Trigonal Tl2ZrCl3I3 from first principles

This crystal was derived from Tl2SnCl3I3 (R3m; itself made from Tl2TeCl6 by substitution) by replacing Sn by Zr.

VASP relaxed the cell in rev-vdW-DF2, with PBE PAW potentials (Cl, Zr_sv, I, Tl_d), a 500 eV cutoff, Gaussian smearing of 0.02 eV. That geometry also served for the hybrid PBE0 (VASP) and r2SCAN+rVV10 (VASP).

Computing times, on virtual CPUs of a shared server
Method | k-points | One run
rev-vdW-DF2 (VASP) | 4×4×4 | 2.4 min on 2 CPUs
r2SCAN+rVV10 (VASP) | 4×4×4 | 7.1 min on 2 CPUs
PBE0 (VASP) | 2×2×2 | 6.8 min on 2 CPUs
One run is the wall time to compute the 9-atom cell from scratch, at fixed geometry with those k-points, plus any analysis of its bands, orbitals and charges, which differs between methods.

A machine-learned potential finds that this structure, once disturbed, distorts and gains at least 35 meV per atom. Spin-orbit coupling is left out of the properties listed below, though the crystal holds I and Tl. The formation energy's elemental references include the I2 molecule.

data_Tl2ZrCl3I3
_symmetry_space_group_name_H-M 'R3m'
_symmetry_Int_Tables_number 160
_cell_length_a 7.726
_cell_length_b 7.726
_cell_length_c 18.034
_cell_angle_alpha 90
_cell_angle_beta 90
_cell_angle_gamma 120
loop_
_atom_site_label
_atom_site_fract_x
_atom_site_fract_y
_atom_site_fract_z
Cl1 0.5106 0.0211 0.2501
Zr1 0 0 0.986
I1 0.1681 0.3363 0.0864
Tl1 0 0 0.2628
Tl2 0 0 0.7416

Zr has 3 Cl at 2.43 and 3 I at 2.89 Å.

Band gap (eV): rev-vdW-DF2 gives 1.83, PBE0 gives 3.56, r2SCAN+rVV10 gives 2.19
Formation energy (eV/atom): rev-vdW-DF2 gives −1.357
Volume per atom (Å³): rev-vdW-DF2 gives 34.53
Harmonic-mean electron mass (m_e): rev-vdW-DF2 gives 1.322
Harmonic-mean hole mass (m_e): rev-vdW-DF2 gives 0.65

In rev-vdW-DF2 the gap is indirect; the valence edge is mainly I p; the conduction edge is mainly Zr d.